Computed properties of In4SSeTe4 (Pm)

In4SSeTe4 was modelled from Sb4SSeTe4 (Pm; itself made from Sb2SeTe2 by substitution) by replacing Sb by In.

How was it computed?
The geometry is from r2SCAN+D3(BJ) (our DFT code, 500 eV cutoff) under symmetry constraints. Single-point runs followed with the hybrid HSE06+D3(BJ) (VASP). Values from rVV10 (our DFT code) follow a separate relaxation.

Computing times, on virtual CPUs of a shared AMD EPYC server
Method | k-points | One run
r2SCAN+D3(BJ) (our DFT code) | 4×7×3 | 95 s on 1 CPU
rVV10 (our DFT code) | 4×7×3 | 68 s on 1 CPU
LAK (VASP) | 4×7×3 | not given
HISS (our DFT code) | 3×4×2 | 2.4 min on 2 CPUs
HSE06+D3(BJ) (VASP) | 3×4×2 | not given
One run is the wall time to compute the 10-atom cell from scratch, at fixed geometry with those k-points, plus any analysis of its bands, orbitals and charges, which differs between methods.

Spin-orbit coupling is left out of the properties listed below, though the crystal holds Te. The formation energy's elemental references include the S8 molecule. The density of states is a broadened average over interpolated bands, and can be 20% or more from the value at the Fermi level itself.

Where are the atoms?
The crystal is monoclinic, Pm (No. 6), with a = 7.260 Å, b = 4.099 Å, c = 10.181 Å, β = 104.9°. Its sites are S 1b (0.705, 1/2, 0.6701); Se 1a (0.209, 0, 0.6589); In 1a (0.398, 0, 0.1910), 1a (0.582, 0, 0.7837), 1b (0.894, 1/2, 0.2157), 1b (0.065, 1/2, 0.7825); Te 1a (0.775, 0, 0.3656), 1a (0.038, 0, 0.9863), 1b (0.282, 1/2, 0.3471), 1b (0.553, 1/2, 0.9990).

What is known of its stability?
At 0 K, r2SCAN+D3(BJ) finds a vibration that is very soft or unstable, though rVV10 finds no imaginary vibration at the zone centre.

What does the calculation predict?
Property | r2SCAN+D3(BJ) | HSE06+D3(BJ) | rVV10
Band gap (eV) | 0.05 | 0.25 | 0.00
Formation energy (eV/atom) | −0.465 | n/a | −0.308
Volume per atom (Å³) | 29.28 | n/a | 30.17
Density of states at E_F (states/eV per atom) | n/a | n/a | 0.23

Local-orbital LDA in the program CP2K disagrees on the volume per atom, giving 26.96 Å³. BEEF-vdW in the program VASP disagrees on the volume per atom, giving 32.42 Å³.